Relaxed structures: Pb2SnSSe2

Films of Pb2SnSSe2 with (11-20) faces were cut to different thicknesses. Each has the bulk's composition, and bare surfaces. Indices refer to the conventional cell of the ordered crystal (P-3m1). The in-plane lattice was held at the bulk's, and all atoms relaxed.

The (11-20) surface of Pb2SnSSe2 (P-3m1), 4.2 Å film, relaxed in r2SCAN:
12
Lattice="10.4939 0 0 0 7.4206 0 0 0 15.1159" pbc="T T F"
Pb 1.728 1.362 6.491
Pb 8.766 6.058 6.491
Sn 5.247 3.71 6.553
Se 6.948 1.171 6.783
Se 3.546 6.249 6.783
S 0 3.71 7.019
S 0 0 8.097
Se 3.546 2.539 8.332
Se 6.948 4.881 8.332
Sn 5.247 0 8.563
Pb 8.766 2.348 8.625
Pb 1.728 5.073 8.625

The (11-20) surface of Pb2SnSSe2 (P-3m1), 4.2 Å film, relaxed in PBEsol:
12
Lattice="10.3683 0 0 0 7.3295 0 0 0 15.1159" pbc="T T F"
Pb 1.718 1.346 6.513
Pb 8.651 5.984 6.513
Sn 5.184 3.665 6.585
Se 6.867 1.16 6.738
Se 3.502 6.17 6.738
S 0 3.665 7.005
S 0 0 8.111
Se 3.502 2.505 8.378
Se 6.867 4.825 8.378
Sn 5.184 0 8.531
Pb 8.651 2.319 8.603
Pb 1.718 5.011 8.603

The (11-20) surface of Pb2SnSSe2 (P-3m1), 6.3 Å film, relaxed in r2SCAN:
18
Lattice="10.4939 0 0 0 7.4206 0 0 0 17.2318" pbc="T T F"
Se 6.779 1.176 6.65
Pb 1.536 1.445 6.62
S 0 3.71 6.612
Sn 5.247 3.71 6.58
Pb 8.957 5.975 6.62
Se 3.715 6.245 6.65
S 0 0 8.616
Sn 5.247 0 8.616
Pb 8.613 2.348 8.616
Se 3.542 2.49 8.616
Se 6.952 4.931 8.616
Pb 1.88 5.072 8.616
Se 6.779 1.176 10.582
Pb 1.536 1.445 10.612
S 0 3.71 10.62
Pb 8.957 5.975 10.612
Se 3.715 6.245 10.582
Sn 5.247 3.71 10.652

The (11-20) surface of Pb2SnSSe2 (P-3m1), 6.3 Å film, relaxed in PBEsol:
18
Lattice="10.3683 0 0 0 7.3295 0 0 0 17.2318" pbc="T T F"
Pb 1.561 1.337 6.637
S 0 3.665 6.649
Sn 5.184 3.665 6.625
Pb 8.807 5.992 6.637
Se 6.733 1.142 6.655
Se 3.636 6.188 6.655
S 0 0 8.616
Sn 5.184 0 8.616
Se 3.499 2.433 8.616
Pb 8.59 2.389 8.616
Pb 1.778 4.941 8.616
Se 6.87 4.897 8.616
Se 6.733 1.142 10.577
Pb 1.561 1.337 10.595
S 0 3.665 10.583
Sn 5.184 3.665 10.607
Pb 8.807 5.992 10.595
Se 3.636 6.188 10.577

The (11-20) surface of Pb2SnSSe2 (P-3m1), 8.5 Å film, relaxed in r2SCAN:
24
Lattice="10.4939 0 0 0 7.4206 0 0 0 19.3477" pbc="T T F"
Pb 1.65 1.321 6.362
Sn 5.247 3.71 6.391
Pb 8.844 6.1 6.362
Se 6.963 1.207 6.553
Se 3.53 6.214 6.553
S 0 3.71 6.78
S 0 0 8.106
Se 3.518 2.499 8.162
Se 6.976 4.922 8.162
Sn 5.247 0 8.315
Pb 8.742 2.403 8.456
Pb 1.752 5.017 8.456
Pb 1.752 1.307 10.891
Pb 8.742 6.114 10.891
Sn 5.247 3.71 11.033
Se 6.976 1.211 11.186
S 0 3.71 11.241
Se 3.518 6.209 11.186
S 0 0 12.568
Se 3.53 2.503 12.795
Se 6.963 4.917 12.795
Sn 5.247 0 12.957
Pb 8.844 2.389 12.986
Pb 1.65 5.031 12.986

The (11-20) surface of Pb2SnSSe2 (P-3m1), 8.5 Å film, relaxed in PBEsol:
24
Lattice="10.3683 0 0 0 7.3295 0 0 0 19.3477" pbc="T T F"
Pb 1.652 1.28 6.502
Sn 5.184 3.665 6.536
Pb 8.716 6.049 6.502
Se 6.881 1.199 6.597
Se 3.488 6.131 6.597
S 0 3.665 6.767
S 0 0 8.262
Se 3.485 2.463 8.336
Se 6.884 4.866 8.336
Sn 5.184 0 8.394
Pb 8.659 2.395 8.492
Pb 1.709 4.935 8.492
Pb 1.709 1.27 10.856
Pb 8.659 6.06 10.856
Se 6.884 1.201 11.011
Sn 5.184 3.665 10.954
Se 3.485 6.128 11.011
S 0 3.665 11.085
S 0 0 12.58
Sn 5.184 0 12.812
Pb 8.716 2.384 12.846
Se 3.488 2.466 12.751
Pb 1.652 4.945 12.846
Se 6.881 4.863 12.751
